Relaxed structures: MoVTe2Se2

Biaxial strain was applied to MoVTe2Se2 in the (0001) plane. Positive strain is tensile. The atoms and the rest of the lattice relaxed, so that the only stress is the imposed one.

MoVTe2Se2 (P3m1), +0.5% biaxial strain in the (0001) plane, spin-polarized, relaxed in rev-vdW-DF2 (VASP):
{"group": "P3m1", "cell": {"a": 3.452, "c": 13.245}, "sites": [["Mo", "1b", "1/3", "2/3", 0.7451], ["Se", "1a", 0, 0, 0.6239], ["Se", "1b", "1/3", "2/3", 0.1273], ["Te", "1a", 0, 0, 0.8858], ["Te", "1b", "1/3", "2/3", 0.3784], ["V", "1a", 0, 0, 0.2395]]}

MoVTe2Se2 (P3m1), +1% biaxial strain in the (0001) plane, spin-polarized, relaxed in rev-vdW-DF2 (VASP):
{"group": "P3m1", "cell": {"a": 3.469, "c": 13.205}, "sites": [["Mo", "1b", "1/3", "2/3", 0.745], ["Se", "1a", 0, 0, 0.6239], ["Se", "1b", "1/3", "2/3", 0.1274], ["Te", "1a", 0, 0, 0.8856], ["Te", "1b", "1/3", "2/3", 0.3784], ["V", "1a", 0, 0, 0.2396]]}

MoVTe2Se2 (P3m1), +1.5% biaxial strain in the (0001) plane, spin-polarized, relaxed in rev-vdW-DF2 (VASP):
{"group": "P3m1", "cell": {"a": 3.487, "c": 13.165}, "sites": [["Mo", "1b", "1/3", "2/3", 0.7448], ["Se", "1a", 0, 0, 0.6238], ["Se", "1b", "1/3", "2/3", 0.1276], ["Te", "1a", 0, 0, 0.8854], ["Te", "1b", "1/3", "2/3", 0.3786], ["V", "1a", 0, 0, 0.2398]]}

MoVTe2Se2 (P3m1), +1.5% biaxial strain in the (0001) plane, other dimensions held, spin-polarized, relaxed in rev-vdW-DF2 (VASP):
{"group": "P3m1", "cell": {"a": 3.487, "c": 13.284}, "sites": [["Mo", "1b", "1/3", "2/3", 0.7451], ["Se", "1a", 0, 0, 0.625], ["Se", "1b", "1/3", "2/3", 0.1283], ["Te", "1a", 0, 0, 0.8846], ["Te", "1b", "1/3", "2/3", 0.3774], ["V", "1a", 0, 0, 0.2396]]}
